Relaxed structures: Nb2MoAlC2

In Nb2MoAlC2, every Mo atom was replaced by Ti or W. Each began in the structure of Nb2MoAlC2, and the atoms and the lattice relaxed within its symmetry.

Nb2MoAlC2 (P63mc), relaxed in PBEsol (our DFT code):
{"group": "P6_3mc", "cell": {"a": 3.066, "c": 18.877}, "sites": [["Al", "2a", 0, 0, 0.2465], ["C", "2b", "1/3", "2/3", 0.0724], ["C", "2b", "1/3", "2/3", 0.4319], ["Mo", "2b", "1/3", "2/3", 0.6324], ["Nb", "2a", 0, 0, 0.0013], ["Nb", "2b", "1/3", "2/3", 0.8656]]}

Nb2MoAlC2 (P63mc), relaxed in rev-vdW-DF2 (VASP):
{"group": "P6_3mc", "cell": {"a": 3.083, "c": 18.944}, "sites": [["Al", "2a", 0, 0, 0.2465], ["C", "2b", "1/3", "2/3", 0.0723], ["C", "2b", "1/3", "2/3", 0.4319], ["Mo", "2b", "1/3", "2/3", 0.6328], ["Nb", "2a", 0, 0, 0.0012], ["Nb", "2b", "1/3", "2/3", 0.8653]]}

Nb2MoAlC2 (P63mc), relaxed in N12 (VASP):
{"group": "P6_3mc", "cell": {"a": 3.054, "c": 18.849}, "sites": [["Al", "2a", 0, 0, 0.2464], ["C", "2b", "1/3", "2/3", 0.0719], ["C", "2b", "1/3", "2/3", 0.4321], ["Mo", "2b", "1/3", "2/3", 0.6318], ["Nb", "2a", 0, 0, 0.0013], ["Nb", "2b", "1/3", "2/3", 0.8665]]}

Nb2MoAlC2 (P63mc), relaxed in LDA (SIESTA):
{"group": "P6_3mc", "cell": {"a": 3.057, "c": 18.77}, "sites": [["Al", "2a", 0, 0, 0.2466], ["C", "2b", "1/3", "2/3", 0.0725], ["C", "2b", "1/3", "2/3", 0.4316], ["Mo", "2b", "1/3", "2/3", 0.6329], ["Nb", "2a", 0, 0, 0.0012], ["Nb", "2b", "1/3", "2/3", 0.8652]]}

Nb2TiAlC2 (P63mc), relaxed in PBEsol (our DFT code):
{"group": "P6_3mc", "cell": {"a": 3.107, "c": 18.694}, "sites": [["Al", "2a", 0, 0, 0.2478], ["C", "2b", "1/3", "2/3", 0.0726], ["C", "2b", "1/3", "2/3", 0.4305], ["Nb", "2a", 0, 0, 0.0007], ["Nb", "2b", "1/3", "2/3", 0.8683], ["Ti", "2b", "1/3", "2/3", 0.63]]}

Nb2TiAlC2 (P63mc), relaxed in rev-vdW-DF2 (VASP):
{"group": "P6_3mc", "cell": {"a": 3.125, "c": 18.75}, "sites": [["Al", "2a", 0, 0, 0.2478], ["C", "2b", "1/3", "2/3", 0.0727], ["C", "2b", "1/3", "2/3", 0.4304], ["Nb", "2a", 0, 0, 0.0006], ["Nb", "2b", "1/3", "2/3", 0.868], ["Ti", "2b", "1/3", "2/3", 0.6304]]}

Nb2TiAlC2 (P63mc), relaxed in N12 (VASP):
{"group": "P6_3mc", "cell": {"a": 3.097, "c": 18.625}, "sites": [["Al", "2a", 0, 0, 0.2468], ["C", "2b", "1/3", "2/3", 0.0726], ["C", "2b", "1/3", "2/3", 0.4311], ["Nb", "2a", 0, 0, 0.0009], ["Nb", "2b", "1/3", "2/3", 0.8692], ["Ti", "2b", "1/3", "2/3", 0.6295]]}

Nb2WAlC2 (P63mc), relaxed in rev-vdW-DF2 (VASP):
{"group": "P6_3mc", "cell": {"a": 3.08, "c": 18.99}, "sites": [["Al", "2a", 0, 0, 0.247], ["C", "2b", "1/3", "2/3", 0.072], ["C", "2b", "1/3", "2/3", 0.4316], ["Nb", "2a", 0, 0, 0.0007], ["Nb", "2b", "1/3", "2/3", 0.8655], ["W", "2b", "1/3", "2/3", 0.6332]]}

Nb2WAlC2 (P63mc), relaxed in N12 (VASP):
{"group": "P6_3mc", "cell": {"a": 3.052, "c": 18.876}, "sites": [["Al", "2a", 0, 0, 0.2467], ["C", "2b", "1/3", "2/3", 0.0716], ["C", "2b", "1/3", "2/3", 0.4319], ["Nb", "2a", 0, 0, 0.0008], ["Nb", "2b", "1/3", "2/3", 0.8667], ["W", "2b", "1/3", "2/3", 0.6323]]}

Nb2WAlC2 (P63mc), relaxed in LDA (SIESTA):
{"group": "P6_3mc", "cell": {"a": 3.053, "c": 18.824}, "sites": [["Al", "2a", 0, 0, 0.2472], ["C", "2b", "1/3", "2/3", 0.0722], ["C", "2b", "1/3", "2/3", 0.4314], ["Nb", "2a", 0, 0, 0.0007], ["Nb", "2b", "1/3", "2/3", 0.8653], ["W", "2b", "1/3", "2/3", 0.6332]]}
